Relaxed structures: NbW3CN3

In NbW3CN3, every Nb atom was replaced by Ti, V or Ru. Each began in the structure of NbW3CN3, and the atoms and the lattice relaxed within its symmetry.

NbW3CN3 (P-6m2), relaxed in BEEF-vdW (VASP):
{"group": "P-6m2", "cell": {"a": 5.832, "c": 2.867}, "sites": [["C", "1a", 0, 0, 0], ["N", "3j", 0.0035, 0.5017, 0], ["Nb", "1f", "2/3", "1/3", 0.5], ["W", "3k", 0.1652, 0.3303, 0.5]]}

NbW3CN3 (P-6m2), relaxed in SCAN (VASP):
{"group": "P-6m2", "cell": {"a": 5.79, "c": 2.843}, "sites": [["C", "1a", 0, 0, 0], ["N", "3j", 0.0043, 0.5021, 0], ["Nb", "1f", "2/3", "1/3", 0.5], ["W", "3k", 0.1652, 0.3303, 0.5]]}

TiW3CN3 (P-6m2), relaxed in PBEsol (our DFT code):
{"group": "P-6m2", "cell": {"a": 5.729, "c": 2.789}, "sites": [["C", "1a", 0, 0, 0], ["N", "3j", 0.501, 0.0021, 0], ["Ti", "1f", "2/3", "1/3", 0.5], ["W", "3k", 0.1674, 0.3348, 0.5]]}

TiW3CN3 (P-6m2), relaxed in BEEF-vdW (VASP):
{"group": "P-6m2", "cell": {"a": 5.788, "c": 2.821}, "sites": [["C", "1a", 0, 0, 0], ["N", "3j", 0.5011, 0.0022, 0], ["Ti", "1f", "2/3", "1/3", 0.5], ["W", "3k", 0.167, 0.3339, 0.5]]}

TiW3CN3 (P-6m2), relaxed in SCAN (VASP):
{"group": "P-6m2", "cell": {"a": 5.749, "c": 2.796}, "sites": [["C", "1a", 0, 0, 0], ["N", "3j", 0.5009, 0.0018, 0], ["Ti", "1f", "2/3", "1/3", 0.5], ["W", "3k", 0.167, 0.334, 0.5]]}

VW3CN3 (P-6m2), relaxed in PBEsol (our DFT code):
{"group": "P-6m2", "cell": {"a": 5.679, "c": 2.782}, "sites": [["C", "1a", 0, 0, 0], ["N", "3j", 0.5036, 0.0072, 0], ["V", "1f", "2/3", "1/3", 0.5], ["W", "3k", 0.1677, 0.3354, 0.5]]}

VW3CN3 (P-6m2), relaxed in BEEF-vdW (VASP):
{"group": "P-6m2", "cell": {"a": 5.739, "c": 2.815}, "sites": [["C", "1a", 0, 0, 0], ["N", "3j", 0.5032, 0.0064, 0], ["V", "1f", "2/3", "1/3", 0.5], ["W", "3k", 0.1671, 0.3343, 0.5]]}

VW3CN3 (P-6m2), relaxed in SCAN (VASP):
{"group": "P-6m2", "cell": {"a": 5.693, "c": 2.791}, "sites": [["C", "1a", 0, 0, 0], ["N", "3j", 0.5036, 0.0071, 0], ["V", "1f", "2/3", "1/3", 0.5], ["W", "3k", 0.1673, 0.3345, 0.5]]}

RuW3CN3 (P-6m2), unstable to distortion according to a learned potential, relaxed in PBEsol (our DFT code):
{"group": "P-6m2", "cell": {"a": 5.701, "c": 2.848}, "sites": [["C", "1a", 0, 0, 0], ["N", "3j", 0.011, 0.5055, 0], ["Ru", "1f", "2/3", "1/3", 0.5], ["W", "3k", 0.1691, 0.3381, 0.5]]}

RuW3CN3 (P-6m2), unstable to distortion according to a learned potential, relaxed in BEEF-vdW (VASP):
{"group": "P-6m2", "cell": {"a": 5.771, "c": 2.88}, "sites": [["C", "1a", 0, 0, 0], ["N", "3j", 0.0133, 0.5067, 0], ["Ru", "1f", "2/3", "1/3", 0.5], ["W", "3k", 0.1687, 0.3373, 0.5]]}

RuW3CN3 (P-6m2), unstable to distortion according to a learned potential, relaxed in SCAN (VASP):
{"group": "P-6m2", "cell": {"a": 5.708, "c": 2.862}, "sites": [["C", "1a", 0, 0, 0], ["N", "3j", 0.0106, 0.5053, 0], ["Ru", "1f", "2/3", "1/3", 0.5], ["W", "3k", 0.1687, 0.3375, 0.5]]}

RuW3CN3 (P-6m2), held on the lattice of NbW3CN3, relaxed in r2SCAN (our DFT code):
{"group": "P-6m2", "cell": {"a": 5.803, "c": 2.846}, "sites": [["C", "1a", 0, 0, 0], ["N", "3j", 0.0152, 0.5076, 0], ["Ru", "1f", "2/3", "1/3", 0.5], ["W", "3k", 0.1683, 0.3367, 0.5]]}

RuW3CN3 (P-6m2), held on the lattice of NbW3CN3, relaxed in PBEsol (our DFT code):
{"group": "P-6m2", "cell": {"a": 5.774, "c": 2.835}, "sites": [["C", "1a", 0, 0, 0], ["N", "3j", 0.0139, 0.507, 0], ["Ru", "1f", "2/3", "1/3", 0.5], ["W", "3k", 0.1687, 0.3374, 0.5]]}

RuW3CN3 (P-6m2), held on the lattice of NbW3CN3, relaxed in BEEF-vdW (VASP):
{"group": "P-6m2", "cell": {"a": 5.832, "c": 2.867}, "sites": [["C", "1a", 0, 0, 0], ["N", "3j", 0.0163, 0.5081, 0], ["Ru", "1f", "2/3", "1/3", 0.5], ["W", "3k", 0.1682, 0.3363, 0.5]]}

RuW3CN3 (P-6m2), held on the lattice of NbW3CN3, relaxed in SCAN (VASP):
{"group": "P-6m2", "cell": {"a": 5.79, "c": 2.843}, "sites": [["C", "1a", 0, 0, 0], ["N", "3j", 0.0143, 0.5071, 0], ["Ru", "1f", "2/3", "1/3", 0.5], ["W", "3k", 0.1679, 0.3359, 0.5]]}
